Computed properties of Zr3W2AlC2 (P3m1)

This crystal was derived from Zr3Ta2AlC2 (P3m1; itself made from TiTaAlC by substitution) by replacing Ta by W.

Method
Structure relaxed by r2SCAN in our DFT code. Also run on that structure: the hybrid HSE06 (our DFT code) and RPA@r2SCAN (VASP). Relaxed separately: PBEsol (our DFT code).

Computing times, on virtual CPUs of a shared AMD EPYC server
Method | k-points | One run
r2SCAN (our DFT code) | 15×15×3 | 85 s on 1 CPU
PBEsol (our DFT code) | 15×15×3 | 51 s on 1 CPU
SCAN (VASP) | 15×15×3 | not given
OFR2 (VASP) | 15×15×3 | not given
HSE06 (our DFT code) | 12×12×3 | 60 s on 6 CPUs
HSE03+SOC (our DFT code) | 12×12×3 | 2.5 min on 16 CPUs
RPA@r2SCAN (VASP) | n/a | not given
One run is the wall time to compute the 8-atom cell from scratch, at fixed geometry with those k-points, plus any analysis of its bands, orbitals and charges, which differs between methods. The RPA's time for a cell covers about twenty starts of its program, on the primitive cell and several k-meshes, which count as one run.

The formation energy's elemental references include diamond-cubic C. The RPA's numerical error is about 5 meV per atom in a crystal with a clear gap and 15 in one without, or at times three times that, so it doesn't resolve smaller differences. HSE06 tends to make a metal's bands too wide and its moments too large, so a GGA is often nearer to measurement. The density of states is a broadened average over interpolated bands, and can be 20% or more from the value at the Fermi level itself.

Structure
Trigonal, P3m1 (No. 156), with a = 3.174 Å, c = 14.673 Å
C 1a (0, 0, 0.5124), 1a (0, 0, 0.9858)
Al 1b (1/3, 2/3, 0.7330)
Zr 1c (2/3, 1/3, 0.2680), 1c (2/3, 1/3, 0.8969), 1b (1/3, 2/3, 0.0778)
W 1b (1/3, 2/3, 0.4366), 1c (2/3, 1/3, 0.5896)

Properties
Property | Method and value
Formation energy (eV/atom) | r2SCAN gives −0.266, PBEsol gives −0.263, RPA@r2SCAN gives −0.251
Volume per atom (Å³) | r2SCAN gives 16.00, PBEsol gives 15.64
Density of states at E_F (states/eV per atom) | r2SCAN gives 0.69, HSE06 gives 0.57, PBEsol gives 0.74
Highest phonon at Γ (cm⁻¹) | PBEsol gives 618

It has no band gap in r2SCAN, and the states at the Fermi level are mainly Zr d and W d. It has none in HSE06 or HSE03+SOC either.

Stability
At 0 K, PBEsol finds it unstable, with imaginary vibration at the zone centre (down to 28i cm⁻¹).